Relaxed structures from a DFT study of La on Zr's site in Pb2ZrTiO6 (R3m)

They can include metastable forms and reference structures, such as a clean host or a free molecule. Learned potentials proposed many of the starting structures, and made any amorphous part.

A periodic cell (LaO36Pb12Ti6Zr5, charge +3), relaxed in HSE06:
60
Lattice="5.7339 -6.621 -4.7477 -2.867 8.2762 -4.7477 5.7339 6.621 4.7477" pbc="T T T"
O 4.144 1.87 -7.547
O 1.684 2.642 -7.544
Ti 2.86 1.738 -6.15
O 7.028 5.554 -5.355
O 4.19 6.055 -5.307
O 5.913 -1.687 -5.164
O 4.122 0.605 -5.237
O 3.136 3.251 -5.163
O 1.356 5.64 -5.235
Pb 5.69 3.358 -4.777
Zr 5.669 0.129 -3.889
Zr 8.62 4.85 -3.912
Zr 2.852 5.024 -3.859
O 8.104 -2.824 -2.881
O 7.494 -0.066 -2.879
O 5.318 1.917 -2.932
O 7.532 3.396 -2.878
O 4.815 4.67 -2.942
O 4.714 8.387 -2.928
O 2.054 9.258 -2.865
O 4.429 -1.029 -2.779
O 1.588 -0.738 -2.816
O 1.451 3.888 -2.805
O -1.243 4.443 -2.794
O 7.762 6.413 -2.831
O 2.622 6.657 -2.811
Pb 5.643 -3.124 -2.471
Pb -0.025 6.557 -2.522
Pb 2.822 1.627 -2.43
Pb 8.65 1.641 -2.239
Pb 5.729 6.591 -2.231
Ti 8.659 -1.697 -1.489
Ti 5.753 3.245 -1.462
Ti 0.003 3.419 -1.459
Ti 2.814 8.248 -1.507
Ti 2.872 -1.649 -1.437
O 8.902 0.096 -0.656
O 4.22 2.809 -0.666
O 3.039 -0.074 -0.59
O 1.123 2.245 -0.648
O 9.807 2.679 -0.605
O 6.052 4.982 -0.614
O 4.266 7.125 -0.65
O 1.334 7.677 -0.601
O 3.231 9.884 -0.566
O 7.008 2.241 -0.498
O 6.995 7.644 -0.512
O 4.221 12.571 -0.458
Pb 5.842 -0.066 -0.096
Pb 8.597 5 -0.085
Pb 2.848 5.083 -0.095
Pb 5.714 9.924 -0.089
Zr 8.716 1.613 0.948
Zr 5.703 6.583 0.932
La 2.867 1.688 1.046
O 5.017 8.339 1.821
O 4.352 5.497 1.867
O 8.393 3.312 1.972
Pb 5.9 3.363 2.273
Pb 5.758 6.589 4.683

A periodic cell (LaO36Pb12Ti6Zr5, charge +1), relaxed in HSE06:
60
Lattice="5.7339 -6.621 -4.7477 -2.867 8.2762 -4.7477 5.7339 6.621 4.7477" pbc="T T T"
O 4.13 1.867 -7.564
O 1.673 2.685 -7.548
Ti 2.862 1.718 -6.174
O 7.053 5.613 -5.359
O 5.877 -1.664 -5.27
O 4.067 0.555 -5.275
O 1.366 5.642 -5.313
O 4.185 5.992 -5.341
O 3.09 3.23 -5.151
Pb 2.912 -1.663 -4.834
Pb 8.548 8.164 -4.76
Pb 5.707 3.39 -4.733
Zr 5.683 0.049 -3.897
Zr 8.557 4.85 -3.911
Zr 2.823 5.034 -3.885
O 4.314 -1.127 -2.907
O 5.387 1.846 -2.929
O 7.194 3.762 -2.916
O 4.69 4.734 -2.939
O 7.808 6.568 -2.899
O 4.718 8.371 -2.915
O 2.148 9.3 -2.863
O 7.223 -0.579 -2.819
O 1.455 4.001 -2.821
O -1.32 4.355 -2.8
O 2.58 6.71 -2.846
Pb 5.711 -3.113 -2.516
Pb 8.656 1.505 -2.494
Pb -0.039 6.389 -2.468
Pb 2.851 1.676 -2.42
Pb 5.74 6.583 -2.239
Ti 2.854 -1.676 -1.485
Ti 8.617 -1.691 -1.519
Ti -0.003 3.272 -1.464
Ti 5.816 3.266 -1.48
Ti 2.828 8.215 -1.492
O 3.08 -0.071 -0.695
O 4.206 2.796 -0.727
O 8.78 0.032 -0.614
O 1.262 2.341 -0.595
O 5.991 5.014 -0.624
O 4.246 7.187 -0.609
O 6.968 7.623 -0.585
O 7.002 2.321 -0.469
O 9.957 2.619 -0.514
O 1.355 7.654 -0.544
O 3.176 9.888 -0.528
O 4.221 12.594 -0.459
Pb 5.935 -0.072 -0.106
Pb 2.839 4.955 -0.074
Pb 5.737 9.91 -0.072
Zr 8.726 1.607 0.883
Zr 5.752 6.623 0.932
La 2.932 1.55 1.035
O 2.587 3.633 1.876
O 4.259 5.697 1.874
O 7.307 5.804 1.887
O 5.53 8.408 1.863
O 8.321 3.257 1.974
Pb 5.878 3.353 2.261

A periodic cell (LaO36Pb12Ti6Zr5, charge +2, net moment 1 μB), relaxed in DD-RSH-CAM:
60
Lattice="5.7339 -6.621 -4.7477 -2.867 8.2762 -4.7477 5.7339 6.621 4.7477" pbc="T T T"
O 3.82 2.429 -7.412
Pb 2.646 4.786 -7.134
Ti 2.877 1.561 -6.112
O 5.81 -1.626 -5.323
O 1.437 5.793 -5.317
O 4.247 5.858 -5.251
O 2.659 3.294 -5.178
O 7.173 5.923 -5.223
O 4.157 0.812 -5.124
Pb 2.984 7.807 -5.053
Pb 5.969 3.132 -4.812
Pb 0.192 3.236 -4.764
Pb 8.253 8.293 -4.703
Zr 5.697 -0.017 -3.879
Zr 2.993 4.864 -3.792
Zr 8.719 4.978 -3.842
O 7.054 4.174 -2.965
O 4.296 -0.983 -2.854
O 7.287 -0.783 -2.882
O 5.904 1.774 -2.923
O 1.299 4.248 -2.873
O 2.68 6.781 -2.892
O 6.967 8.975 -2.881
O 0.138 1.761 -2.837
O 4.037 9.052 -2.792
O 4.365 4.029 -2.697
O 8.406 6.649 -2.734
Pb 2.619 1.466 -2.495
Pb 0.241 6.303 -2.484
Pb 5.973 6.723 -2.488
Pb 8.518 1.493 -2.443
Ti 5.947 3.495 -1.658
Ti 2.9 -1.694 -1.501
Ti 8.641 -1.722 -1.502
Ti -0.067 3.237 -1.461
Ti 3.011 8.191 -1.422
O 2.965 -0.071 -0.696
O 7.306 2.614 -0.691
O 1.331 7.589 -0.704
O 8.509 0.037 -0.553
O 1.468 2.588 -0.621
O 2.668 9.934 -0.615
O 10.124 2.449 -0.453
O 4.491 2.517 -0.493
O 5.853 4.958 -0.542
O 7.02 7.506 -0.523
O 4.306 12.409 -0.522
O 4.212 7.418 -0.423
Pb 2.716 4.872 0.047
Pb 8.635 4.89 -0.017
O 5.064 1.9 0.495
Zr 8.357 1.637 0.885
Zr 5.71 6.563 0.889
La 2.693 1.475 0.99
O 8.54 3.39 1.895
O 7.291 5.779 1.879
O 2.906 3.539 1.984
O 4.263 5.783 2.009
O 4.36 10.706 1.98
Pb 5.803 3.489 2.452

A periodic cell (LaO36Pb12Ti6Zr5, charge +1), relaxed in DD-RSH-CAM:
60
Lattice="5.7339 -6.621 -4.7477 -2.867 8.2762 -4.7477 5.7339 6.621 4.7477" pbc="T T T"
O 4.021 2.267 -7.244
Ti 2.869 1.588 -6.09
O 5.635 -1.569 -5.39
O 1.491 5.725 -5.352
O 4.344 5.811 -5.201
O 7.2 5.985 -5.203
O 2.658 3.214 -5.056
O 4.025 0.74 -4.969
Pb 3.075 -1.674 -4.824
Pb 5.914 3.14 -4.83
Pb 0.17 3.274 -4.797
Pb 8.174 8.174 -4.743
Zr 5.83 -0.063 -3.914
Zr 8.639 4.968 -3.889
Zr 2.937 4.944 -3.848
O 4.408 -1.092 -2.897
O 5.641 1.705 -2.866
O 6.983 4.084 -2.95
O 1.209 4.309 -2.923
O 2.602 6.837 -2.892
O 7.064 8.994 -2.871
O 7.322 -0.863 -2.838
O 8.365 6.594 -2.704
O 4.109 9.034 -2.737
Pb 3.191 1.694 -2.647
O 4.211 3.996 -2.648
Pb 5.358 -3.355 -2.494
Pb 0.154 6.363 -2.546
Pb 8.781 1.574 -2.402
Pb 5.948 6.659 -2.446
Ti 5.915 3.424 -1.558
Ti 2.807 -1.705 -1.507
Ti 8.548 -1.718 -1.483
Ti -0.025 3.284 -1.534
Ti 2.993 8.178 -1.445
O 3.188 -0.145 -0.662
O 1.444 2.765 -0.672
O 2.581 9.942 -0.68
O 7.222 2.547 -0.627
O 6.948 7.504 -0.55
O 1.281 7.589 -0.648
O 8.683 0.052 -0.548
O 4.43 2.545 -0.466
O 10.083 2.49 -0.524
O 5.774 4.967 -0.537
O 4.359 12.429 -0.452
Pb 5.613 -0.281 -0.378
O 4.154 7.401 -0.415
Pb 3.064 4.921 0.035
O 4.897 1.764 0.628
La 2.555 1.554 0.853
Zr 8.383 1.609 0.904
Zr 5.856 6.611 0.958
O 8.699 3.33 1.924
O 7.367 5.736 1.922
O 5.745 8.418 1.894
O 4.269 10.681 1.918
O 3.112 3.523 2.039
O 4.301 5.838 1.951
Pb 5.598 3.398 2.315

A periodic cell (LaO36Pb12Ti6Zr5, charge -1), relaxed in DD-RSH-CAM:
60
Lattice="5.7339 -6.621 -4.7477 -2.867 8.2762 -4.7477 5.7339 6.621 4.7477" pbc="T T T"
O 3.926 2.409 -7.538
Pb 2.666 4.907 -7.153
Ti 2.911 1.615 -6.219
O 5.696 -1.641 -5.356
O 1.448 5.806 -5.365
O 4.274 0.848 -5.266
O 2.716 3.293 -5.317
O 4.312 5.794 -5.322
O 7.222 5.919 -5.311
Pb 0.031 3.36 -4.78
Pb 5.79 3.254 -4.695
Pb 2.901 8.198 -4.699
Pb 8.431 8.223 -4.689
Zr 5.736 -0.036 -3.886
Zr 2.915 4.934 -3.899
Zr 8.608 4.963 -3.859
O 5.83 1.743 -2.96
O 4.212 -0.926 -2.933
O 4.376 3.991 -2.94
O 7.051 4.103 -2.929
O 1.283 4.242 -2.937
O 2.948 6.635 -2.885
O 4.233 9.023 -2.862
O 7.098 8.954 -2.892
O 7.251 -0.815 -2.848
O 8.563 6.675 -2.842
O 1.66 8.844 -2.8
Pb 8.582 1.544 -2.434
Pb 2.938 1.721 -2.398
Pb 0.165 6.439 -2.419
Pb 5.733 6.734 -2.415
Ti 2.866 -1.653 -1.548
Ti 8.563 -1.676 -1.5
Ti -0.039 3.282 -1.535
Ti 5.771 3.347 -1.505
Ti 2.863 8.32 -1.485
O 1.425 2.577 -0.762
O 2.865 -0.067 -0.741
O 4.396 2.445 -0.737
O 8.568 0.05 -0.596
O 7.189 2.533 -0.591
O 10.078 2.455 -0.572
O 5.689 4.939 -0.571
O 1.509 7.337 -0.561
O 4.338 7.423 -0.595
O 7.157 7.377 -0.584
O 4.316 12.367 -0.602
O 2.825 9.902 -0.538
Pb 8.599 4.975 -0.047
Pb 2.935 5.133 0.007
Zr 8.543 1.651 0.843
Zr 5.762 6.683 0.849
La 2.836 1.662 0.955
O 8.689 3.378 1.847
O 7.195 5.605 1.822
O 5.76 8.445 1.801
O 3.008 3.669 1.936
O 4.217 5.927 1.877
O 4.38 10.742 1.86
Pb 5.751 3.512 2.362

A periodic cell (LaO36Pb12Ti6Zr5, net moment 1 μB), relaxed in DD-RSH-CAM:
60
Lattice="5.7339 -6.621 -4.7477 -2.867 8.2762 -4.7477 5.7339 6.621 4.7477" pbc="T T T"
O 3.602 2.599 -7.645
Ti 2.87 1.606 -6.182
O 5.717 -1.633 -5.342
O 4.329 0.879 -5.34
O 1.45 5.844 -5.344
O 4.333 5.833 -5.296
O 7.229 5.885 -5.326
O 2.751 3.274 -5.249
Pb 8.407 8.113 -4.851
Pb 2.869 -1.592 -4.803
Pb 5.789 3.296 -4.679
Pb 2.894 8.182 -4.697
Zr 5.746 0.006 -3.898
Zr 2.886 4.914 -3.929
Zr 8.611 4.964 -3.837
O 4.223 -0.892 -2.946
O 5.779 1.777 -2.939
O 4.412 4.078 -2.927
O 7.069 4.11 -2.915
O 1.293 4.249 -2.907
O 2.993 6.652 -2.884
O 8.625 6.706 -2.877
O 4.35 9.009 -2.857
O 7.261 -0.777 -2.834
O 1.741 8.943 -2.809
O 7.144 8.977 -2.81
Pb 5.516 -3.246 -2.469
Pb 8.632 1.472 -2.499
Pb 2.912 1.694 -2.388
Pb 0.119 6.349 -2.434
Pb 5.58 6.585 -2.44
Ti 2.837 -1.661 -1.544
Ti 8.553 -1.681 -1.514
Ti -0.028 3.263 -1.521
Ti 5.731 3.326 -1.504
Ti 2.874 8.299 -1.469
O 2.826 -0.051 -0.736
O 4.347 2.489 -0.701
O 1.442 2.584 -0.74
O 8.664 0.051 -0.588
O 7.159 2.524 -0.561
O 5.67 4.957 -0.59
O 4.363 7.427 -0.585
O 4.318 12.375 -0.606
O 10.1 2.454 -0.542
O 1.527 7.381 -0.545
O 7.204 7.357 -0.548
O 2.894 9.911 -0.534
Pb 2.922 5.04 -0.01
Pb 5.731 9.951 -0.045
Zr 8.499 1.722 0.761
Zr 5.773 6.651 0.841
La 2.767 1.577 1.003
O 7.212 5.603 1.819
O 5.74 8.426 1.819
O 8.74 3.383 1.857
O 2.985 3.634 1.925
O 4.218 5.917 1.871
O 4.414 10.78 1.879
Pb 5.716 3.389 2.376

A periodic cell (LaO36Pb12Ti6Zr5, charge +3), relaxed in DD-RSH-CAM:
60
Lattice="5.7339 -6.621 -4.7477 -2.867 8.2762 -4.7477 5.7339 6.621 4.7477" pbc="T T T"
O 4.134 1.884 -7.526
O 1.687 2.625 -7.544
Ti 2.854 1.755 -6.136
O 7.039 5.554 -5.377
O 4.207 6.06 -5.309
O 5.881 -1.674 -5.179
O 4.123 0.631 -5.234
O 3.12 3.263 -5.16
O 1.364 5.67 -5.243
Pb 5.664 3.374 -4.755
Zr 5.664 0.147 -3.883
Zr 8.606 4.829 -3.914
Zr 2.837 5.029 -3.852
O 8.126 -2.811 -2.869
O 7.497 -0.044 -2.894
O 5.334 1.927 -2.935
O 7.542 3.38 -2.884
O 4.807 4.675 -2.946
O 7.74 6.39 -2.863
O 4.734 8.376 -2.942
O 4.416 -1.015 -2.788
O 1.427 3.92 -2.807
O -1.25 4.42 -2.814
O 2.639 6.665 -2.817
O 2.05 9.227 -2.848
Pb -0.037 6.552 -2.478
Pb 5.655 -3.095 -2.434
Pb 2.82 1.632 -2.385
Pb 8.648 1.637 -2.217
Pb 5.738 6.584 -2.227
Ti 8.68 -1.694 -1.487
Ti 5.765 3.242 -1.468
Ti -0.012 3.432 -1.459
Ti 2.813 8.23 -1.505
Ti 2.862 -1.651 -1.446
O 8.899 0.097 -0.671
O 1.128 2.279 -0.658
O 4.242 2.785 -0.675
O 4.282 7.119 -0.672
O 2.985 -0.076 -0.604
O 9.814 2.667 -0.621
O 6.041 4.978 -0.636
O 1.339 7.659 -0.611
O 3.226 9.864 -0.57
O 7.028 2.244 -0.522
O 7 7.618 -0.538
O 4.229 12.536 -0.481
Pb 5.875 -0.072 -0.064
Pb 8.59 5.007 -0.057
Pb 2.846 5.098 -0.067
Pb 5.699 9.921 -0.058
Pb 0.028 -0.028 -0.031
Zr 8.739 1.605 0.945
Zr 5.699 6.581 0.924
La 2.876 1.695 1.053
O 5.002 8.329 1.806
O 4.34 5.512 1.855
O 7.31 5.852 1.908
O 8.42 3.309 1.959
Pb 5.914 3.36 2.3
